Relaxed structures: Zn6SeTe5

In Zn6SeTe5, one Zn atom in 18 (site 3 of 6) was replaced by Al, Au or Hg. All runs used one cell of 36 atoms, in which the atoms and the lattice relaxed.

Zn6SeTe5 (Cm), relaxed in r2SCAN:
{"group": "Cm", "cell": {"a": 15.848, "b": 4.266, "c": 10.177, "beta": 105.81}, "sites": [["Se", "2a", 0.1807, 0, 0.4869], ["Te", "2a", 0.0153, 0.5, 0.156], ["Te", "2a", 0.0715, 0.5, 0.7587], ["Te", "2a", 0.2343, 0, 0.1005], ["Te", "2a", 0.3458, 0.5, 0.8168], ["Te", "2a", 0.4006, 0.5, 0.4323], ["Zn", "2a", 0.0607, 0, 0.6025], ["Zn", "2a", 0.1138, 0, 0.2366], ["Zn", "2a", 0.2228, 0.5, 0.9465], ["Zn", "2a", 0.2694, 0.5, 0.5499], ["Zn", "2a", 0.3887, 0, 0.2775], ["Zn", "2a", 0.4464, 0, 0.8859]]}

Zn6SeTe5 (Cm), relaxed in PBEsol:
{"group": "Cm", "cell": {"a": 15.723, "b": 4.233, "c": 10.099, "beta": 105.78}, "sites": [["Se", "2a", 0.1809, 0, 0.4869], ["Te", "2a", 0.0152, 0.5, 0.1555], ["Te", "2a", 0.0716, 0.5, 0.7587], ["Te", "2a", 0.2342, 0, 0.1007], ["Te", "2a", 0.3458, 0.5, 0.8167], ["Te", "2a", 0.4007, 0.5, 0.4325], ["Zn", "2a", 0.0608, 0, 0.6025], ["Zn", "2a", 0.1137, 0, 0.2367], ["Zn", "2a", 0.2227, 0.5, 0.9467], ["Zn", "2a", 0.2693, 0.5, 0.5499], ["Zn", "2a", 0.3888, 0, 0.2776], ["Zn", "2a", 0.4464, 0, 0.8857]]}

Zn6SeTe5 (Cm), relaxed in r2SCAN+rVV10:
{"group": "Cm", "cell": {"a": 15.77, "b": 4.242, "c": 10.125, "beta": 105.85}, "sites": [["Se", "2a", 0.1808, 0, 0.487], ["Te", "2a", 0.0152, 0.5, 0.1559], ["Te", "2a", 0.0716, 0.5, 0.7586], ["Te", "2a", 0.2341, 0, 0.1006], ["Te", "2a", 0.3458, 0.5, 0.8168], ["Te", "2a", 0.4004, 0.5, 0.4325], ["Zn", "2a", 0.0608, 0, 0.6022], ["Zn", "2a", 0.1139, 0, 0.2367], ["Zn", "2a", 0.2229, 0.5, 0.9465], ["Zn", "2a", 0.2692, 0.5, 0.5498], ["Zn", "2a", 0.3887, 0, 0.2775], ["Zn", "2a", 0.4466, 0, 0.8858]]}

Al substituting for Zn (site 3 of 6) in Zn6SeTe5 (Cm), 1 in 18, relaxed in r2SCAN:
36
Lattice="2.7379 0 -9.786 -7.9283 6.4554 -0.0434 7.9283 6.4554 0.0434" pbc="T T T"
Te 6.186 4.304 -8.766
Te -1.722 6.445 -8.815
Te 6.206 8.617 -8.771
Te 2.578 2.144 -8.274
Te 2.578 6.463 -8.274
Te 2.542 10.759 -8.263
Zn -4.012 6.419 -7.49
Al 3.879 4.304 -7.442
Zn 3.916 8.644 -7.447
Zn 0.212 2.16 -7.043
Zn 0.212 6.447 -7.043
Zn 0.219 10.759 -7.01
Te -0.017 4.304 -5.551
Te 7.922 6.468 -5.501
Te -0.006 8.594 -5.545
Se -3.658 6.44 -5.053
Se 4.286 4.304 -5.039
Se 4.27 8.622 -5.009
Zn -2.472 4.304 -4.455
Zn 5.476 6.509 -4.405
Zn -2.452 8.553 -4.448
Zn 2.029 4.304 -3.886
Zn -5.873 6.447 -3.92
Zn 2.055 8.616 -3.877
Te 1.804 2.154 -2.36
Te 1.804 6.453 -2.36
Te 1.797 10.759 -2.343
Te -1.94 4.304 -1.83
Te 5.983 6.448 -1.769
Te -1.945 8.615 -1.813
Zn -0.56 2.156 -1.17
Zn -0.56 6.451 -1.17
Zn -0.548 10.759 -1.126
Zn -4.247 4.304 -0.55
Zn 3.661 6.487 -0.506
Zn -4.267 8.575 -0.549

Al substituting for Zn (site 3 of 6) in Zn6SeTe5 (Cm), 1 in 18, relaxed in PBEsol:
36
Lattice="2.7109 0 -9.7365 -7.8591 6.4011 -0.0457 7.8591 6.4011 0.0457" pbc="T T T"
Te -1.715 6.392 -8.778
Te 6.134 4.267 -8.734
Te 6.144 8.544 -8.733
Te 2.542 2.114 -8.245
Te 2.542 6.421 -8.245
Te 2.522 10.668 -8.225
Zn -3.983 6.37 -7.452
Al 3.835 4.267 -7.392
Zn 3.876 8.566 -7.406
Zn 0.203 2.141 -7.018
Zn 0.203 6.394 -7.018
Zn 0.213 10.668 -6.99
Te -0.015 4.267 -5.527
Te 7.848 6.411 -5.477
Te -0.011 8.524 -5.523
Se 4.257 4.267 -4.98
Se -3.624 6.389 -5.028
Se 4.235 8.547 -4.983
Zn -2.444 4.267 -4.415
Zn 5.437 6.449 -4.363
Zn -2.423 8.487 -4.408
Zn 2.013 4.267 -3.857
Zn -5.828 6.393 -3.904
Zn 2.031 8.543 -3.858
Te 1.788 2.133 -2.351
Te 1.788 6.402 -2.351
Te 1.782 10.668 -2.339
Te -1.922 4.267 -1.815
Te 5.932 6.391 -1.757
Te -1.927 8.544 -1.803
Zn -0.552 2.135 -1.163
Zn -0.552 6.4 -1.163
Zn -0.539 10.668 -1.117
Zn -4.231 8.507 -0.551
Zn -4.217 4.267 -0.55
Zn 3.629 6.428 -0.505

Al substituting for Zn (site 3 of 6) in Zn6SeTe5 (Cm), 1 in 18, relaxed in r2SCAN+rVV10:
36
Lattice="2.7332 0 -9.7276 -7.8911 6.4194 -0.0366 7.8911 6.4194 0.0366" pbc="T T T"
Te -1.709 6.41 -8.758
Te 6.164 4.28 -8.718
Te 6.182 8.569 -8.722
Te 2.567 2.125 -8.229
Te 2.567 6.434 -8.229
Te 2.534 10.699 -8.214
Al 3.863 4.28 -7.394
Zn -3.99 6.383 -7.444
Zn 3.901 8.595 -7.408
Zn 0.22 2.146 -7
Zn 0.22 6.413 -7
Zn 0.225 10.699 -6.967
Te -0.01 4.28 -5.513
Te 7.885 6.432 -5.47
Te -0.006 8.547 -5.506
Se 4.277 4.28 -4.995
Se -3.634 6.405 -5.019
Se 4.257 8.573 -4.982
Zn -2.456 4.28 -4.43
Zn 5.45 6.468 -4.386
Zn -2.441 8.511 -4.422
Zn 2.032 4.28 -3.859
Zn -5.837 6.411 -3.894
Zn 2.055 8.568 -3.857
Te 1.797 2.141 -2.345
Te 1.797 6.418 -2.345
Te 1.79 10.699 -2.33
Te -1.928 4.28 -1.817
Te 5.953 6.41 -1.765
Te -1.939 8.568 -1.801
Zn -0.556 2.141 -1.166
Zn -0.556 6.419 -1.166
Zn -0.544 10.699 -1.122
Zn -4.221 4.28 -0.542
Zn 3.648 6.448 -0.503
Zn -4.244 8.531 -0.54

Au substituting for Zn (site 3 of 6) in Zn6SeTe5 (Cm), 1 in 18, relaxed in r2SCAN:
36
Lattice="2.79 0 -9.8363 -7.9472 6.3645 -0.0068 7.9472 6.3645 0.0068" pbc="T T T"
Te 6.313 4.243 -8.879
Te -1.725 6.375 -8.846
Te 6.222 8.476 -8.84
Te 2.54 2.086 -8.327
Te 2.54 6.4 -8.327
Te 2.615 10.608 -8.311
Au 3.98 4.243 -7.551
Zn -4.007 6.386 -7.509
Zn 3.94 8.464 -7.502
Zn 0.23 2.11 -7.106
Zn 0.23 6.376 -7.106
Zn 0.27 10.608 -7.122
Te 0.015 4.243 -5.577
Te 7.943 6.353 -5.569
Te -0.004 8.498 -5.576
Se -3.649 6.374 -5.057
Se 4.298 8.477 -5.051
Se 4.294 4.243 -4.953
Zn -2.405 4.243 -4.441
Zn 5.525 6.336 -4.421
Zn -2.422 8.515 -4.428
Zn 2.085 4.243 -3.877
Zn -5.873 6.37 -3.92
Zn 2.074 8.48 -3.913
Te 1.813 10.608 -2.367
Te 1.801 2.115 -2.349
Te 1.801 6.371 -2.349
Te -1.949 4.243 -1.812
Te 6.017 6.37 -1.814
Te -1.93 8.48 -1.82
Zn -0.537 2.118 -1.111
Zn -0.537 6.368 -1.111
Zn -0.531 10.608 -1.124
Zn -4.231 8.49 -0.55
Zn -4.257 4.243 -0.528
Zn 3.716 6.36 -0.543

Au substituting for Zn (site 3 of 6) in Zn6SeTe5 (Cm), 1 in 18, relaxed in PBEsol:
36
Lattice="2.7592 0 -9.7472 -7.8804 6.325 -0.0126 7.8804 6.325 0.0126" pbc="T T T"
Te 6.239 4.217 -8.789
Te -1.719 6.335 -8.772
Te 6.161 8.424 -8.76
Te 2.522 2.074 -8.25
Te 2.522 6.359 -8.25
Te 2.588 10.542 -8.237
Au 3.926 4.217 -7.462
Zn -3.986 6.344 -7.446
Zn 3.895 8.415 -7.434
Zn 0.261 10.542 -7.063
Zn 0.224 2.094 -7.048
Zn 0.224 6.34 -7.048
Te 0.014 4.217 -5.534
Te 7.873 6.313 -5.515
Te -0.007 8.445 -5.528
Se -3.615 6.333 -5.013
Se 4.265 8.425 -5.001
Se 4.261 4.217 -4.912
Zn -2.384 4.217 -4.403
Zn 5.475 6.3 -4.377
Zn -2.405 8.459 -4.389
Zn -5.826 6.33 -3.891
Zn 2.055 8.428 -3.878
Zn 2.06 4.217 -3.845
Te 1.784 2.102 -2.33
Te 1.784 6.331 -2.33
Te 1.796 10.542 -2.348
Te -1.928 4.217 -1.795
Te 5.966 6.329 -1.791
Te -1.915 8.429 -1.804
Zn -0.535 2.103 -1.099
Zn -0.535 6.331 -1.099
Zn -0.528 10.542 -1.113
Zn -4.221 4.217 -0.527
Zn 3.682 6.319 -0.533
Zn -4.199 8.44 -0.545

Au substituting for Zn (site 3 of 6) in Zn6SeTe5 (Cm), 1 in 18, relaxed in r2SCAN+rVV10:
36
Lattice="2.7851 0 -9.7879 -7.9125 6.3234 -0.0008 7.9125 6.3234 0.0008" pbc="T T T"
Te 6.291 4.216 -8.837
Te -1.715 6.335 -8.799
Te 6.197 8.419 -8.798
Te 2.53 2.077 -8.286
Te 2.53 6.354 -8.286
Te 2.611 10.539 -8.272
Au 3.976 4.216 -7.506
Zn -3.982 6.349 -7.467
Zn 3.93 8.405 -7.466
Zn 0.233 2.096 -7.07
Zn 0.233 6.335 -7.07
Zn 0.279 10.539 -7.089
Te 0.015 4.216 -5.545
Te 7.91 6.311 -5.545
Te -0.003 8.444 -5.546
Se -3.63 6.333 -5.028
Se 4.282 8.421 -5.027
Se 4.276 4.216 -4.924
Zn -2.394 4.216 -4.418
Zn 5.504 6.297 -4.405
Zn -2.408 8.457 -4.406
Zn 2.075 4.216 -3.86
Zn -5.844 6.33 -3.898
Zn 2.068 8.424 -3.897
Te 1.807 10.539 -2.357
Te 1.795 2.101 -2.337
Te 1.795 6.33 -2.337
Te -1.942 4.216 -1.801
Te 5.993 6.33 -1.81
Te -1.919 8.424 -1.811
Zn -0.529 2.107 -1.106
Zn -0.529 6.324 -1.106
Zn -0.524 10.539 -1.119
Zn -4.237 4.216 -0.521
Zn 3.706 6.319 -0.546
Zn -4.206 8.436 -0.547

Hg substituting for Zn (site 3 of 6) in Zn6SeTe5 (Cm), 1 in 18, relaxed in r2SCAN:
36
Lattice="2.792 0 -9.8381 -7.9559 6.4237 -0.0076 7.9559 6.4237 0.0076" pbc="T T T"
Te 6.385 4.282 -8.923
Te -1.728 6.426 -8.855
Te 6.228 8.563 -8.847
Te 2.514 2.019 -8.344
Te 2.514 6.546 -8.344
Te 2.621 10.706 -8.303
Hg 3.946 4.282 -7.567
Zn -4.007 6.406 -7.505
Zn 3.949 8.583 -7.498
Zn 0.207 2.13 -7.094
Zn 0.207 6.435 -7.094
Zn 0.287 10.706 -7.094
Te 0.012 4.282 -5.584
Te 7.951 6.415 -5.57
Te -0.005 8.574 -5.578
Se -3.647 6.426 -5.05
Se 4.309 8.563 -5.042
Se 4.319 4.282 -4.902
Zn -2.407 4.282 -4.43
Zn 5.545 6.424 -4.408
Zn -2.411 8.565 -4.416
Zn 2.065 4.282 -3.872
Zn -5.881 6.424 -3.917
Zn 2.074 8.565 -3.909
Te 1.807 2.132 -2.362
Te 1.807 6.433 -2.362
Te 1.816 10.706 -2.372
Te -1.944 4.282 -1.804
Te 6.028 6.426 -1.809
Te -1.927 8.562 -1.817
Zn -0.543 2.134 -1.145
Zn -0.543 6.431 -1.145
Zn -0.53 10.706 -1.122
Zn -4.241 8.539 -0.557
Zn -4.264 4.282 -0.526
Zn 3.715 6.449 -0.55

Hg substituting for Zn (site 3 of 6) in Zn6SeTe5 (Cm), 1 in 18, relaxed in PBEsol:
36
Lattice="2.7679 0 -9.7621 -7.8929 6.3747 -0.0091 7.8929 6.3747 0.0091" pbc="T T T"
Te 6.327 4.25 -8.849
Te -1.719 6.377 -8.787
Te 6.174 8.497 -8.778
Te 2.493 2.004 -8.283
Te 2.493 6.496 -8.283
Te 2.599 10.625 -8.244
Hg 3.907 4.25 -7.5
Zn -3.978 6.357 -7.447
Zn 3.914 8.517 -7.438
Zn 0.204 2.114 -7.04
Zn 0.204 6.385 -7.04
Zn 0.283 10.625 -7.04
Te 0.012 4.25 -5.54
Te 7.889 6.366 -5.525
Te -0.004 8.508 -5.534
Se -3.616 6.376 -5.01
Se 4.277 8.498 -5.001
Se 4.287 4.25 -4.866
Zn -2.389 4.25 -4.397
Zn 5.501 6.377 -4.374
Zn -2.392 8.497 -4.383
Zn -5.835 6.375 -3.889
Zn 2.058 8.5 -3.879
Zn 2.046 4.25 -3.843
Te 1.802 10.625 -2.355
Te 1.794 2.116 -2.345
Te 1.794 6.384 -2.345
Te -1.929 4.25 -1.791
Te 5.98 6.376 -1.793
Te -1.913 8.498 -1.802
Zn -0.537 2.119 -1.139
Zn -0.537 6.381 -1.139
Zn -0.525 10.625 -1.114
Zn -4.209 8.475 -0.551
Zn -4.231 4.25 -0.522
Zn 3.684 6.399 -0.542

Hg substituting for Zn (site 3 of 6) in Zn6SeTe5 (Cm), 1 in 18, relaxed in r2SCAN+rVV10:
36
Lattice="2.7816 0 -9.7847 -7.9152 6.3874 -0.0044 7.9152 6.3874 0.0044" pbc="T T T"
Te 6.356 4.258 -8.877
Te -1.719 6.39 -8.805
Te 6.196 8.514 -8.801
Te 2.503 2.008 -8.298
Te 2.503 6.508 -8.298
Te 2.611 10.646 -8.259
Hg 3.933 4.258 -7.523
Zn -3.983 6.371 -7.46
Zn 3.932 8.533 -7.456
Zn 0.209 2.119 -7.055
Zn 0.209 6.398 -7.055
Zn 0.29 10.646 -7.055
Te 0.012 4.258 -5.551
Te 7.91 6.378 -5.542
Te -0.005 8.525 -5.546
Se -3.626 6.389 -5.018
Se 4.289 8.515 -5.013
Se 4.3 4.258 -4.874
Zn -2.396 4.258 -4.405
Zn 5.517 6.39 -4.388
Zn -2.399 8.514 -4.392
Zn 2.055 4.258 -3.854
Zn -5.85 6.388 -3.895
Zn 2.065 8.516 -3.891
Te 1.799 2.121 -2.351
Te 1.799 6.396 -2.351
Te 1.807 10.646 -2.361
Te -1.934 4.258 -1.792
Te 6 6.39 -1.802
Te -1.916 8.513 -1.806
Zn -0.536 2.124 -1.139
Zn -0.536 6.393 -1.139
Zn -0.525 10.646 -1.115
Zn -4.217 8.49 -0.553
Zn -4.241 4.258 -0.521
Zn 3.699 6.414 -0.549
